Crystal record: Ru2RhPd (P3m1)

This crystal was derived from Ru2RhPt (P3m1; itself made from Rh by substitution) by replacing Pt by Pd.

Method
The DFT code relaxed the cell in PBEsol, with the DFT code's soft PAW datasets, plane waves to 420 eV, Gaussian smearing of 0.1 eV. A copy was also relaxed with the machine-learned potential PET-OMat-S.

Computing times, on virtual CPUs of a shared Intel Xeon (Granite Rapids) server
Method | k-points | Work | Runs | Total CPU time
PBEsol | 17×17×5 | 4 cells of 4 atoms, relaxed, with phonons, plasma energy and resistivity | 130 | 31 h
r2SCAN | 17×17×5 | 4 cells of 4 atoms, relaxed, with phonons and plasma energy | 76 | 7.1 h
PET-OMat-S | n/a | 4 cells of 4 atoms, relaxed, with phonons and elastic constants | 150 | 1 min
This crystal was computed as one of a series. A total includes any relaxation, mostly from another method's geometry, and further runs for band edges, spin states, other properties or references, whose cells and meshes can differ.

The plasma energy is the unscreened one, from the bands' slopes on the Fermi surface, which was sampled on a fine grid of its own, and not on the k-mesh. It is not the plasmon's energy, which is shifted by transitions between bands. Among metals that have been measured, Drude fits to optical data mostly come within 10% of such values for simple and noble metals. They are up to about 40% lower for transition metals and their compounds, and lower still for strongly correlated ones. The mean over directions is a root mean square. The resistivity is only the part that phonons cause in a perfect, ordered crystal, by the Boltzmann equation with harmonic phonons and no thermal expansion. In tests, half of 39 compounds measured 1.2 to 2 times PBEsol's, in part from their defects. A third measured more, carbides often several times as much, and a few somewhat less. The mean over directions is the inverse of the mean conductivity, and is near a polycrystal's value.

Properties
Method | Formation energy (eV/atom) | Volume per atom (Å³) | Resistivity from phonons at 300 K (mean over directions), in μΩ cm | Drude plasma energy (mean over directions), in eV
PBEsol | 0.039 | 13.71 | 12.5 | 6.61
PET-OMat-S | 0.033 | 14.24 | n/a | n/a

It has no band gap in PBEsol, and the states at the Fermi level are mainly Ru d and Rh d.

Stability
At 0 K, PBEsol finds no imaginary vibration in a supercell of 128 atoms. In PBEsol it is unstable against its elements.

Structure
{"space_group": "P3m1 (No. 156)", "abc_angstrom": [2.694, 2.694, 8.72], "angles": [90, 90, 120], "sites": [["Ru", "1a", 0, 0, 0.5122], ["Ru", "1c", 0.6667, 0.3333, 0.7472], ["Rh", "1a", 0, 0, 0.989], ["Pd", "1b", 0.3333, 0.6667, 0.2516]]}